Relaxed structures: Pd6NiAl2

In Pd6NiAl2, every Ni atom was replaced by Fe or Co. Each began in the structure of Pd6NiAl2, and the atoms and the lattice relaxed within its symmetry.

Pd6NiAl2 (Fmmm), relaxed in PBEsol (VASP):
{"group": "Fmmm", "cell": {"a": 3.984, "b": 10.345, "c": 12.026}, "sites": [["Al", "8i", 0, 0, 0.3434], ["Ni", "4a", 0, 0, 0], ["Pd", "8h", 0, 0.1598, 0.5], ["Pd", "16m", 0, 0.1524, 0.169]]}

Pd6FeAl2 (Fmmm), spin-polarized, relaxed in PBEsol (VASP):
{"group": "Fmmm", "cell": {"a": 4.119, "b": 9.932, "c": 12.361}, "sites": [["Al", "8i", 0, 0, 0.3367], ["Fe", "4a", 0, 0, 0], ["Pd", "8h", 0, 0.1541, 0.5], ["Pd", "16m", 0, 0.1516, 0.1679]]}
